Relaxed structures: TiSnS3Te

In TiSnS3Te, every Ti atom was replaced by V, Ge, Zr or Hf. Each began in the structure of TiSnS3Te, and the atoms and the lattice relaxed within its symmetry.

TiSnS3Te (P3m1), relaxed in r2SCAN+D3(BJ) (our DFT code):
{"group": "P3m1", "cell": {"a": 3.623, "c": 12.216}, "sites": [["S", "1a", 0, 0, 0.7657], ["S", "1b", "1/3", "2/3", 0.0114], ["S", "1c", "2/3", "1/3", 0.2277], ["Sn", "1c", "2/3", "1/3", 0.6456], ["Te", "1b", "1/3", "2/3", 0.4811], ["Ti", "1a", 0, 0, 0.1186]]}

TiSnS3Te (P3m1), relaxed in rVV10 (our DFT code):
{"group": "P3m1", "cell": {"a": 3.6, "c": 12.8}, "sites": [["S", "1a", 0, 0, 0.7791], ["S", "1b", "1/3", "2/3", 0.0088], ["S", "1c", "2/3", "1/3", 0.2219], ["Sn", "1c", "2/3", "1/3", 0.6593], ["Te", "1b", "1/3", "2/3", 0.4663], ["Ti", "1a", 0, 0, 0.1146]]}

TiSnS3Te (P3m1), relaxed in LDA (GPAW):
{"group": "P3m1", "cell": {"a": 3.513, "c": 12.0}, "sites": [["S", "1a", 0, 0, 0.7754], ["S", "1b", "1/3", "2/3", 0.0064], ["S", "1c", "2/3", "1/3", 0.2306], ["Sn", "1c", "2/3", "1/3", 0.6504], ["Te", "1b", "1/3", "2/3", 0.4696], ["Ti", "1a", 0, 0, 0.1176]]}

TiSnS3Te (P3m1), relaxed in SCAN+rVV10 (VASP):
{"group": "P3m1", "cell": {"a": 3.61, "c": 12.359}, "sites": [["S", "1a", 0, 0, 0.7651], ["S", "1b", "1/3", "2/3", 0.0127], ["S", "1c", "2/3", "1/3", 0.2276], ["Sn", "1c", "2/3", "1/3", 0.6458], ["Te", "1b", "1/3", "2/3", 0.4796], ["Ti", "1a", 0, 0, 0.1192]]}

TiSnS3Te (P3m1), relaxed in HSE06+D3(BJ) (our DFT code):
{"group": "P3m1", "cell": {"a": 3.579, "c": 11.753}, "sites": [["S", "1a", 0, 0, 0.7682], ["S", "1b", "1/3", "2/3", 0.0084], ["S", "1c", "2/3", "1/3", 0.2328], ["Sn", "1c", "2/3", "1/3", 0.6437], ["Te", "1b", "1/3", "2/3", 0.4772], ["Ti", "1a", 0, 0, 0.1197]]}

VSnS3Te (P3m1), spin-polarized, unstable to distortion according to a learned potential, relaxed in r2SCAN+D3(BJ) (our DFT code):
{"group": "P3m1", "cell": {"a": 3.583, "c": 11.869}, "sites": [["S", "1a", 0, 0, 0.7697], ["S", "1b", "1/3", "2/3", 0.0127], ["S", "1c", "2/3", "1/3", 0.2297], ["Sn", "1c", "2/3", "1/3", 0.6454], ["Te", "1b", "1/3", "2/3", 0.4728], ["V", "1a", 0, 0, 0.1198]]}

VSnS3Te (P3m1), spin-polarized, unstable to distortion according to a learned potential, relaxed in rVV10 (our DFT code) (doubtful: it relaxed to a cell whose proportions differ from the given one's by over 8%):
{"group": "P3m1", "cell": {"a": 3.545, "c": 12.728}, "sites": [["S", "1a", 0, 0, 0.7838], ["S", "1b", "1/3", "2/3", 0.0107], ["S", "1c", "2/3", "1/3", 0.2202], ["Sn", "1c", "2/3", "1/3", 0.6617], ["Te", "1b", "1/3", "2/3", 0.4592], ["V", "1a", 0, 0, 0.1144]]}

VSnS3Te (P3m1), spin-polarized, unstable to distortion according to a learned potential, relaxed in r2SCAN+rVV10 (our DFT code):
{"group": "P3m1", "cell": {"a": 3.586, "c": 11.921}, "sites": [["S", "1a", 0, 0, 0.7693], ["S", "1b", "1/3", "2/3", 0.013], ["S", "1c", "2/3", "1/3", 0.2295], ["Sn", "1c", "2/3", "1/3", 0.6453], ["Te", "1b", "1/3", "2/3", 0.4731], ["V", "1a", 0, 0, 0.1199]]}

VSnS3Te (P3m1), spin-polarized, unstable to distortion according to a learned potential, relaxed in LDA (SIESTA):
{"group": "P3m1", "cell": {"a": 3.421, "c": 12.158}, "sites": [["S", "1a", 0, 0, 0.7916], ["S", "1b", "1/3", "2/3", 0.0055], ["S", "1c", "2/3", "1/3", 0.2248], ["Sn", "1c", "2/3", "1/3", 0.6615], ["Te", "1b", "1/3", "2/3", 0.4525], ["V", "1a", 0, 0, 0.1142]]}

GeSnS3Te (P3m1), relaxed in rVV10 (our DFT code):
{"group": "P3m1", "cell": {"a": 3.696, "c": 12.099}, "sites": [["Ge", "1a", 0, 0, 0.1184], ["S", "1a", 0, 0, 0.7726], ["S", "1b", "1/3", "2/3", 0.0063], ["S", "1c", "2/3", "1/3", 0.2332], ["Sn", "1c", "2/3", "1/3", 0.6489], ["Te", "1b", "1/3", "2/3", 0.4706]]}

GeSnS3Te (P3m1), relaxed in r2SCAN+rVV10 (our DFT code):
{"group": "P3m1", "cell": {"a": 3.621, "c": 12.219}, "sites": [["Ge", "1a", 0, 0, 0.1192], ["S", "1a", 0, 0, 0.7658], ["S", "1b", "1/3", "2/3", 0.011], ["S", "1c", "2/3", "1/3", 0.2292], ["Sn", "1c", "2/3", "1/3", 0.6452], ["Te", "1b", "1/3", "2/3", 0.4796]]}

GeSnS3Te (P3m1), relaxed in SCAN+rVV10 (VASP):
{"group": "P3m1", "cell": {"a": 3.609, "c": 12.296}, "sites": [["Ge", "1a", 0, 0, 0.1199], ["S", "1a", 0, 0, 0.7653], ["S", "1b", "1/3", "2/3", 0.012], ["S", "1c", "2/3", "1/3", 0.2301], ["Sn", "1c", "2/3", "1/3", 0.6452], ["Te", "1b", "1/3", "2/3", 0.4775]]}

GeSnS3Te (P3m1), relaxed in HSE06+D3(BJ) (our DFT code):
{"group": "P3m1", "cell": {"a": 3.575, "c": 11.754}, "sites": [["Ge", "1a", 0, 0, 0.1199], ["S", "1a", 0, 0, 0.7691], ["S", "1b", "1/3", "2/3", 0.009], ["S", "1c", "2/3", "1/3", 0.233], ["Sn", "1c", "2/3", "1/3", 0.6444], ["Te", "1b", "1/3", "2/3", 0.4747]]}

GeSnS3Te (P3m1), relaxed in LDA (SIESTA):
{"group": "P3m1", "cell": {"a": 3.609, "c": 11.441}, "sites": [["Ge", "1a", 0, 0, 0.1181], ["S", "1a", 0, 0, 0.7802], ["S", "1b", "1/3", "2/3", 0.0008], ["S", "1c", "2/3", "1/3", 0.2385], ["Sn", "1c", "2/3", "1/3", 0.649], ["Te", "1b", "1/3", "2/3", 0.4634]]}

ZrSnS3Te (P3m1), relaxed in r2SCAN+D3(BJ) (our DFT code):
{"group": "P3m1", "cell": {"a": 3.765, "c": 12.316}, "sites": [["S", "1a", 0, 0, 0.7605], ["S", "1b", "1/3", "2/3", 0.0048], ["S", "1c", "2/3", "1/3", 0.2319], ["Sn", "1c", "2/3", "1/3", 0.6441], ["Te", "1b", "1/3", "2/3", 0.4912], ["Zr", "1a", 0, 0, 0.1175]]}

ZrSnS3Te (P3m1), relaxed in rVV10 (our DFT code):
{"group": "P3m1", "cell": {"a": 3.797, "c": 12.426}, "sites": [["S", "1a", 0, 0, 0.7662], ["S", "1b", "1/3", "2/3", 0.0033], ["S", "1c", "2/3", "1/3", 0.2315], ["Sn", "1c", "2/3", "1/3", 0.648], ["Te", "1b", "1/3", "2/3", 0.4845], ["Zr", "1a", 0, 0, 0.1164]]}

ZrSnS3Te (P3m1), relaxed in SCAN+rVV10 (VASP):
{"group": "P3m1", "cell": {"a": 3.753, "c": 12.468}, "sites": [["S", "1a", 0, 0, 0.7609], ["S", "1b", "1/3", "2/3", 0.0049], ["S", "1c", "2/3", "1/3", 0.2304], ["Sn", "1c", "2/3", "1/3", 0.646], ["Te", "1b", "1/3", "2/3", 0.491], ["Zr", "1a", 0, 0, 0.1168]]}

ZrSnS3Te (P3m1), relaxed in HSE06+D3(BJ) (our DFT code):
{"group": "P3m1", "cell": {"a": 3.714, "c": 11.836}, "sites": [["S", "1a", 0, 0, 0.7639], ["S", "1b", "1/3", "2/3", 0.0006], ["S", "1c", "2/3", "1/3", 0.2379], ["Sn", "1c", "2/3", "1/3", 0.6436], ["Te", "1b", "1/3", "2/3", 0.4857], ["Zr", "1a", 0, 0, 0.1182]]}

ZrSnS3Te (P3m1), relaxed in LDA (SIESTA):
{"group": "P3m1", "cell": {"a": 3.686, "c": 11.852}, "sites": [["S", "1a", 0, 0, 0.7709], ["S", "1b", "1/3", "2/3", 0.9988], ["S", "1c", "2/3", "1/3", 0.238], ["Sn", "1c", "2/3", "1/3", 0.647], ["Te", "1b", "1/3", "2/3", 0.478], ["Zr", "1a", 0, 0, 0.1174]]}

HfSnS3Te (P3m1), relaxed in SCAN+rVV10 (VASP):
{"group": "P3m1", "cell": {"a": 3.716, "c": 12.444}, "sites": [["Hf", "1a", 0, 0, 0.1166], ["S", "1a", 0, 0, 0.763], ["S", "1b", "1/3", "2/3", 0.006], ["S", "1c", "2/3", "1/3", 0.2288], ["Sn", "1c", "2/3", "1/3", 0.6465], ["Te", "1b", "1/3", "2/3", 0.4891]]}

HfSnS3Te (P3m1), held on the lattice of TiSnS3Te, relaxed in r2SCAN+D3(BJ) (our DFT code):
{"group": "P3m1", "cell": {"a": 3.623, "c": 12.216}, "sites": [["Hf", "1a", 0, 0, 0.1172], ["S", "1a", 0, 0, 0.7662], ["S", "1b", "1/3", "2/3", 0.0004], ["S", "1c", "2/3", "1/3", 0.2355], ["Sn", "1c", "2/3", "1/3", 0.6466], ["Te", "1b", "1/3", "2/3", 0.4841]]}

HfSnS3Te (P3m1), held on the lattice of TiSnS3Te, relaxed in rVV10 (our DFT code):
{"group": "P3m1", "cell": {"a": 3.6, "c": 12.799}, "sites": [["Hf", "1a", 0, 0, 0.114], ["S", "1a", 0, 0, 0.7775], ["S", "1b", "1/3", "2/3", 0.9987], ["S", "1c", "2/3", "1/3", 0.2304], ["Sn", "1c", "2/3", "1/3", 0.6578], ["Te", "1b", "1/3", "2/3", 0.4715]]}

HfSnS3Te (P3m1), held on the lattice of TiSnS3Te, relaxed in r2SCAN+rVV10 (our DFT code):
{"group": "P3m1", "cell": {"a": 3.628, "c": 12.268}, "sites": [["Hf", "1a", 0, 0, 0.1174], ["S", "1a", 0, 0, 0.7658], ["S", "1b", "1/3", "2/3", 0.001], ["S", "1c", "2/3", "1/3", 0.2352], ["Sn", "1c", "2/3", "1/3", 0.6464], ["Te", "1b", "1/3", "2/3", 0.4843]]}

HfSnS3Te (P3m1), held on the lattice of TiSnS3Te, relaxed in SCAN+rVV10 (VASP):
{"group": "P3m1", "cell": {"a": 3.61, "c": 12.364}, "sites": [["Hf", "1a", 0, 0, 0.1178], ["S", "1a", 0, 0, 0.7657], ["S", "1b", "1/3", "2/3", 0.0029], ["S", "1c", "2/3", "1/3", 0.2344], ["Sn", "1c", "2/3", "1/3", 0.6467], ["Te", "1b", "1/3", "2/3", 0.4825]]}

HfSnS3Te (P3m1), held on the lattice of TiSnS3Te, relaxed in HSE06+D3(BJ) (our DFT code):
{"group": "P3m1", "cell": {"a": 3.579, "c": 11.753}, "sites": [["Hf", "1a", 0, 0, 0.1182], ["S", "1a", 0, 0, 0.7684], ["S", "1b", "1/3", "2/3", 0.9959], ["S", "1c", "2/3", "1/3", 0.2423], ["Sn", "1c", "2/3", "1/3", 0.6443], ["Te", "1b", "1/3", "2/3", 0.4808]]}

HfSnS3Te (P3m1), held on the lattice of TiSnS3Te, relaxed in LDA (SIESTA):
{"group": "P3m1", "cell": {"a": 3.491, "c": 12.159}, "sites": [["Hf", "1a", 0, 0, 0.1147], ["S", "1a", 0, 0, 0.7828], ["S", "1b", "1/3", "2/3", 0.9941], ["S", "1c", "2/3", "1/3", 0.2362], ["Sn", "1c", "2/3", "1/3", 0.656], ["Te", "1b", "1/3", "2/3", 0.4661]]}
